Computed properties of Ge3S4Te2 (P3m1)

Ge3S4Te2 was modelled from Hf3S4Te2 (P3m1; itself made from HfS2 by substitution) by replacing Hf by Sn, then replacing Sn by Ge.

Method
Our DFT code relaxed the cell in r2SCAN+rVV10, with our DFT code's soft PAW datasets, plane waves to 500 eV, Gaussian smearing of 0.1 eV. A copy was also relaxed with rVV10 (our DFT code) and LDA (VASP).

Computing times, on virtual CPUs of a shared AMD EPYC server
Method | k-points | One run
r2SCAN+rVV10 (our DFT code) | 9×9×2 | 54 s on 1 CPU
rVV10 (our DFT code) | 9×9×2 | 36 s on 1 CPU
LDA (VASP) | 9×9×2 | not given
HSE06 (our DFT code) | 9×9×2 | 91 s on 4 CPUs
sX-LDA (VASP) | 10×10×2 | not given
One run is the wall time to compute the 9-atom cell from scratch, at fixed geometry with those k-points, plus any analysis of its bands, orbitals and charges, which differs between methods. sX-LDA (VASP) takes its exact exchange from every second k-point along each axis.

The formation energy's elemental references include the S8 molecule. The density of states is a broadened average over interpolated bands, and can be 20% or more from the value at the Fermi level itself.

Structure
The crystal is trigonal (P3m1). Its primitive cell in POSCAR format:
Ge3S4Te2
1.0
3.4543 0 0
-1.7271 2.9915 0
0 0 19.3792
S Te Ge
4 2 3
Direct
0 0 0.2545
0.6667 0.3333 0.0971
0.6667 0.3333 0.3966
0.6667 0.3333 0.7464
0 0 0.5618
0 0 0.9121
0.3333 0.6667 0.0289
0.3333 0.6667 0.3252
0.3333 0.6667 0.6774

Stability
At 0 K, rVV10 finds no imaginary vibration at the zone centre.

Properties
Property | Method and value
Formation energy (eV/atom) | r2SCAN+rVV10 gives −0.157, rVV10 gives −0.165, LDA gives −0.204
Volume per atom (Å³) | r2SCAN+rVV10 gives 22.25, rVV10 gives 23.35, LDA gives 20.89
Bulk modulus (GPa) | rVV10 gives 38
Density of states at E_F (states/eV per atom) | r2SCAN+rVV10 gives 0.45, rVV10 gives 0.47, LDA gives 0.44
Highest phonon at Γ (cm⁻¹) | r2SCAN+rVV10 gives 391, rVV10 gives 353

It has no band gap in r2SCAN+rVV10, and the states at the Fermi level are mainly Te p and S p. It has none in HSE06 or sX-LDA either.